Relaxed structures: Ag6GaSb

A uniaxial stress strained Ag6GaSb along [100]. Positive strain is tensile. Indices refer to the conventional cell of the ordered crystal (Pmm2). The atoms and the rest of the lattice relaxed, so that the only stress is the imposed one.

Ag6GaSb (Pmm2), relaxed in r2SCAN:
{"group": "Pmm2", "cell": {"a": 4.729, "b": 6.082, "c": 5.071}, "sites": [["Ag", "1b", 0, 0.5, 0.3414], ["Ag", "1c", 0.5, 0, 0.6773], ["Ag", "2g", 0, 0.2625, 0.8294], ["Ag", "2h", 0.5, 0.2623, 0.1623], ["Ga", "1d", 0.5, 0.5, 0.6765], ["Sb", "1a", 0, 0, 0.3213]]}

Ag6GaSb (Pmm2), -0.75% uniaxial strain along [100], relaxed in r2SCAN:
{"group": "Pmm2", "cell": {"a": 4.692, "b": 6.105, "c": 5.083}, "sites": [["Ag", "1b", 0, 0.5, 0.3425], ["Ag", "1c", 0.5, 0, 0.6775], ["Ag", "2g", 0, 0.263, 0.829], ["Ag", "2h", 0.5, 0.2626, 0.1621], ["Ga", "1d", 0.5, 0.5, 0.6769], ["Sb", "1a", 0, 0, 0.3209]]}

Ag6GaSb (Pmm2), -0.75% uniaxial strain along [100], relaxed in PBEsol:
{"group": "Pmm2", "cell": {"a": 4.66, "b": 5.967, "c": 5.042}, "sites": [["Ag", "1b", 0, 0.5, 0.3403], ["Ag", "1c", 0.5, 0, 0.6768], ["Ag", "2g", 0, 0.2611, 0.8304], ["Ag", "2h", 0.5, 0.2596, 0.1621], ["Ga", "1d", 0.5, 0.5, 0.6728], ["Sb", "1a", 0, 0, 0.3251]]}

Ag6GaSb (Pmm2), -1.5% uniaxial strain along [100], relaxed in r2SCAN:
{"group": "Pmm2", "cell": {"a": 4.657, "b": 6.131, "c": 5.094}, "sites": [["Ag", "1b", 0, 0.5, 0.343], ["Ag", "1c", 0.5, 0, 0.6779], ["Ag", "2g", 0, 0.2635, 0.8284], ["Ag", "2h", 0.5, 0.2629, 0.162], ["Ga", "1d", 0.5, 0.5, 0.6776], ["Sb", "1a", 0, 0, 0.3206]]}

Ag6GaSb (Pmm2), -1.5% uniaxial strain along [100], relaxed in PBEsol:
{"group": "Pmm2", "cell": {"a": 4.625, "b": 5.99, "c": 5.053}, "sites": [["Ag", "1b", 0, 0.5, 0.3409], ["Ag", "1c", 0.5, 0, 0.6772], ["Ag", "2g", 0, 0.2617, 0.8299], ["Ag", "2h", 0.5, 0.2598, 0.1621], ["Ga", "1d", 0.5, 0.5, 0.6731], ["Sb", "1a", 0, 0, 0.3248]]}

Ag6GaSb (Pmm2), -2.25% uniaxial strain along [100], relaxed in r2SCAN:
{"group": "Pmm2", "cell": {"a": 4.621, "b": 6.16, "c": 5.103}, "sites": [["Ag", "1b", 0, 0.5, 0.3435], ["Ag", "1c", 0.5, 0, 0.6785], ["Ag", "2g", 0, 0.264, 0.8278], ["Ag", "2h", 0.5, 0.2633, 0.1621], ["Ga", "1d", 0.5, 0.5, 0.6779], ["Sb", "1a", 0, 0, 0.3203]]}

Ag6GaSb (Pmm2), -2.25% uniaxial strain along [100], relaxed in PBEsol:
{"group": "Pmm2", "cell": {"a": 4.59, "b": 6.014, "c": 5.065}, "sites": [["Ag", "1b", 0, 0.5, 0.3416], ["Ag", "1c", 0.5, 0, 0.6775], ["Ag", "2g", 0, 0.2622, 0.8294], ["Ag", "2h", 0.5, 0.26, 0.162], ["Ga", "1d", 0.5, 0.5, 0.6735], ["Sb", "1a", 0, 0, 0.3245]]}

Ag6GaSb (Pmm2), -2.25% uniaxial strain along [100], other dimensions held, relaxed in r2SCAN:
{"group": "Pmm2", "cell": {"a": 4.621, "b": 6.083, "c": 5.071}, "sites": [["Ag", "1b", 0, 0.5, 0.3427], ["Ag", "1c", 0.5, 0, 0.6775], ["Ag", "2g", 0, 0.2631, 0.8283], ["Ag", "2h", 0.5, 0.2622, 0.1623], ["Ga", "1d", 0.5, 0.5, 0.6774], ["Sb", "1a", 0, 0, 0.3212]]}

Ag6GaSb (Pmm2), -2.25% uniaxial strain along [100], other dimensions held, relaxed in PBEsol:
{"group": "Pmm2", "cell": {"a": 4.59, "b": 5.944, "c": 5.032}, "sites": [["Ag", "1b", 0, 0.5, 0.3413], ["Ag", "1c", 0.5, 0, 0.6765], ["Ag", "2g", 0, 0.2613, 0.8299], ["Ag", "2h", 0.5, 0.2593, 0.1621], ["Ga", "1d", 0.5, 0.5, 0.673], ["Sb", "1a", 0, 0, 0.3251]]}
